Crystal record: C3F5AuClN (P21/m)

This crystal was derived from C3H5AuClN (P21) by replacing H by F.

VASP relaxed the cell in HSE06+D3, with PBE PAW potentials (C, N, F, Cl, Au), a 520 eV cutoff, Gaussian smearing of 0.02 eV, 25% exact exchange screened at 0.2 1/Å, and energies, forces and stresses corrected to twice the k-points along each axis by r2SCAN's change. A copy was also relaxed with r2SCAN+D3(BJ) (our DFT code).

Computing times, on virtual CPUs of a shared AMD EPYC server
Method | k-points | One run
HSE06+D3 (VASP) | 3×3×2 | not given
r2SCAN+D3(BJ) (our DFT code) | 4×3×2 | 68 s on 1 CPU
r2SCAN+D4 (VASP) | 4×3×2 | not given
MS-B86bl (VASP) | 4×3×2 | not given
DSH (VASP) | 2×2×1 | not given
HSE06+BSE (VASP) | 5×4×2 | not given
One run is the wall time to compute the 22-atom cell from scratch, at fixed geometry with those k-points, plus any analysis of its bands, orbitals and charges, which differs between methods. One run of DSH (VASP) leaves out the run for its permittivity. Semilocal runs correct the energies, forces and stresses of HSE06+D3 (VASP) for a coarse k-mesh, and a single run's time leaves them out. The time of a method with +BSE in its name includes its semilocal bands and screening, but not the run whose gap it borrows.

An atom moved by 0.9 Å as the cell relaxed, so its bonds may not be those that it was built with. The formation energy's elemental references include diamond-cubic C. HSE06+D3 (VASP): In tests on layered crystals, this functional mostly had a layer's own lattice within 1%, but put the layers 2 to 3% too far apart. The HSE06+D3 k-mesh is coarse, which can put its gap about 0.05 eV off.

data_C3F5AuClN
_symmetry_space_group_name_H-M 'P21/m'
_symmetry_Int_Tables_number 11
_cell_length_a 5.203
_cell_length_b 7.023
_cell_length_c 10.193
_cell_angle_alpha 90
_cell_angle_beta 98.54
_cell_angle_gamma 90
loop_
_atom_site_label
_atom_site_fract_x
_atom_site_fract_y
_atom_site_fract_z
F1 0.297 0.095 0.2913
F2 0.5158 0.25 0.5271
F3 0.7946 0.0957 0.4288
C1 0.7073 0.25 0.0993
C2 0.4481 0.25 0.2936
C3 0.6457 0.25 0.4242
N1 0.5769 0.25 0.1826
Cl1 0.1969 0.25 0.8139
Au1 0.0745 0.75 0.0343

Property | HSE06+D3 | r2SCAN+D3(BJ)
Band gap (eV) | 4.50 | 3.32
Formation energy (eV/atom) | n/a | −1.021
Volume per atom (Å³) | 16.74 | 15.82
Harmonic-mean electron mass (m_e) | n/a | 1.530

In HSE06+D3 the gap is nearly direct; the valence edge is mainly Au d and Au s. MS-B86bl in the program VASP disagrees on the harmonic-mean electron mass, giving 2.977 m_e. The hybrid DSH in the program VASP disagrees on the band gap, giving 6.75 eV. Excitons were added by the Bethe-Salpeter equation (HSE06+BSE, in VASP), on r2SCAN bands moved rigidly to the gap of HSE06+D3. In tests, such excitons' binding energies lay 10 to 90% above those of published calculations. The ions are held still. In a polar crystal their screening weakens the real binding, at times severalfold if it is well under 1 eV. HSE06's gap is often 1 to 3 eV too narrow in a wide-gap crystal, and about 1 eV in a thin film, which puts the excitons too low by as much, and an index up to 15% too high. In HSE06+BSE, the lowest direct exciton's binding energy is 2.04 eV and the lowest bright exciton's energy is 2.46 eV. The binding energy counts from the smallest direct gap, and that exciton is bright.

At 0 K, rVV10 in our DFT code finds a vibration that is very soft or unstable.